Relaxed structures: Ti6AlSiC4

Biaxial strain was applied to Ti6AlSiC4 in the (0001) plane. Positive strain is tensile. Indices refer to the conventional cell of the ordered crystal (P-6m2). The atoms and the rest of the lattice relaxed, so that the only stress is the imposed one.

Ti6AlSiC4 (P-6m2), +1% biaxial strain in the (0001) plane, relaxed in PBE (VASP):
{"group": "P-6m2", "cell": {"a": 3.108, "c": 18.083}, "sites": [["Al", "1b", 0, 0, 0.5], ["C", "2h", "1/3", "2/3", 0.173], ["C", "2i", "2/3", "1/3", 0.3151], ["Si", "1a", 0, 0, 0], ["Ti", "2g", 0, 0, 0.2433], ["Ti", "2h", "1/3", "2/3", 0.3739], ["Ti", "2i", "2/3", "1/3", 0.1126]]}

Ti6AlSiC4 (P-6m2), +2% biaxial strain in the (0001) plane, relaxed in PBE (VASP):
{"group": "P-6m2", "cell": {"a": 3.139, "c": 17.991}, "sites": [["Al", "1b", 0, 0, 0.5], ["C", "2h", "1/3", "2/3", 0.1728], ["C", "2i", "2/3", "1/3", 0.3151], ["Si", "1a", 0, 0, 0], ["Ti", "2g", 0, 0, 0.2432], ["Ti", "2h", "1/3", "2/3", 0.3737], ["Ti", "2i", "2/3", "1/3", 0.1126]]}

Ti6AlSiC4 (P-6m2), +3% biaxial strain in the (0001) plane, relaxed in PBE (VASP):
{"group": "P-6m2", "cell": {"a": 3.17, "c": 17.902}, "sites": [["Al", "1b", 0, 0, 0.5], ["C", "2h", "1/3", "2/3", 0.1726], ["C", "2i", "2/3", "1/3", 0.3152], ["Si", "1a", 0, 0, 0], ["Ti", "2g", 0, 0, 0.2431], ["Ti", "2h", "1/3", "2/3", 0.3736], ["Ti", "2i", "2/3", "1/3", 0.1126]]}

Ti6AlSiC4 (P-6m2), +3% biaxial strain in the (0001) plane, other dimensions held, relaxed in PBE (VASP):
{"group": "P-6m2", "cell": {"a": 3.17, "c": 18.176}, "sites": [["Al", "1b", 0, 0, 0.5], ["C", "2h", "1/3", "2/3", 0.1726], ["C", "2i", "2/3", "1/3", 0.3145], ["Si", "1a", 0, 0, 0], ["Ti", "2g", 0, 0, 0.2427], ["Ti", "2h", "1/3", "2/3", 0.3724], ["Ti", "2i", "2/3", "1/3", 0.1131]]}
